Relaxed structures: Y4GeSnSe2

One point defect at a time was put into Y4GeSnSe2: Ge vacancy; Se-on-Ge antisite. The perfect cell has 32 atoms. Its lattice was held, and the atoms relaxed.

Y4GeSnSe2 (I-4m2), relaxed in r2SCAN (VASP):
{"group": "I-4m2", "cell": {"a": 5.929, "c": 11.9}, "sites": [["Ge", "2c", 0, 0.5, 0.25], ["Se", "2b", 0, 0, 0.5], ["Se", "2d", 0, 0.5, 0.75], ["Sn", "2a", 0, 0, 0], ["Y", "4e", 0, 0, 0.253], ["Y", "4f", 0, 0.5, 0.0064]]}

Y4GeSnSe2 (I-4m2), relaxed in PBEsol (VASP):
{"group": "I-4m2", "cell": {"a": 5.847, "c": 11.699}, "sites": [["Ge", "2c", 0, 0.5, 0.25], ["Se", "2b", 0, 0, 0.5], ["Se", "2d", 0, 0.5, 0.75], ["Sn", "2a", 0, 0, 0], ["Y", "4e", 0, 0, 0.2552], ["Y", "4f", 0, 0.5, 0.0033]]}

A neutral Ge vacancy in Y4GeSnSe2 (I-4m2), 32-atom cell, relaxed in r2SCAN (VASP):
{"group": "I-42m", "cell": {"a": 8.385, "c": 23.8}, "sites": [["Ge", "2b", 0, 0, 0.5], ["Ge", "4d", 0, 0.5, 0.25], ["Se", "4c", 0, 0.5, 0], ["Se", "4e", 0, 0, 0.2505], ["Se", "8i", 0.2485, 0.2485, 0.1245], ["Sn", "8i", 0.2483, 0.2483, 0.8764], ["Y", "4e", 0, 0, 0.1276], ["Y", "4e", 0, 0, 0.3772], ["Y", "8h", 0, 0.5, 0.1284], ["Y", "8i", 0.2418, 0.2418, 0.502], ["Y", "8i", 0.2498, 0.2498, 0.7491]]}

A neutral Ge vacancy in Y4GeSnSe2 (I-4m2), 32-atom cell, relaxed in PBEsol (VASP):
{"group": "I-42m", "cell": {"a": 8.269, "c": 23.398}, "sites": [["Ge", "2b", 0, 0, 0.5], ["Ge", "4d", 0, 0.5, 0.25], ["Se", "4c", 0, 0.5, 0], ["Se", "4e", 0, 0, 0.2507], ["Se", "8i", 0.2489, 0.2489, 0.1248], ["Sn", "8i", 0.2485, 0.2485, 0.8761], ["Y", "4e", 0, 0, 0.1285], ["Y", "4e", 0, 0, 0.3761], ["Y", "8h", 0, 0.5, 0.1268], ["Y", "8i", 0.2427, 0.2427, 0.5031], ["Y", "8i", 0.2499, 0.2499, 0.7479]]}

A neutral Se-on-Ge antisite in Y4GeSnSe2 (I-4m2), 32-atom cell, relaxed in r2SCAN (VASP):
{"group": "I-42m", "cell": {"a": 8.385, "c": 23.8}, "sites": [["Ge", "2b", 0, 0, 0.5], ["Ge", "4d", 0, 0.5, 0.25], ["Se", "2a", 0, 0, 0], ["Se", "4c", 0, 0.5, 0], ["Se", "4e", 0, 0, 0.2504], ["Se", "8i", 0.2486, 0.2486, 0.1242], ["Sn", "8i", 0.2493, 0.2493, 0.8754], ["Y", "4e", 0, 0, 0.1243], ["Y", "4e", 0, 0, 0.3779], ["Y", "8h", 0, 0.5, 0.1285], ["Y", "8i", 0.2428, 0.2428, 0.5009], ["Y", "8i", 0.2498, 0.2498, 0.7487]]}

A neutral Se-on-Ge antisite in Y4GeSnSe2 (I-4m2), 32-atom cell, relaxed in PBEsol (VASP):
{"group": "I-42m", "cell": {"a": 8.269, "c": 23.398}, "sites": [["Ge", "2b", 0, 0, 0.5], ["Ge", "4d", 0, 0.5, 0.25], ["Se", "2a", 0, 0, 0], ["Se", "4c", 0, 0.5, 0], ["Se", "4e", 0, 0, 0.2504], ["Se", "8i", 0.2489, 0.2489, 0.1243], ["Sn", "8i", 0.2494, 0.2494, 0.8751], ["Y", "4e", 0, 0, 0.1246], ["Y", "4e", 0, 0, 0.3769], ["Y", "8h", 0, 0.5, 0.127], ["Y", "8i", 0.2443, 0.2443, 0.502], ["Y", "8i", 0.2498, 0.2498, 0.7476]]}
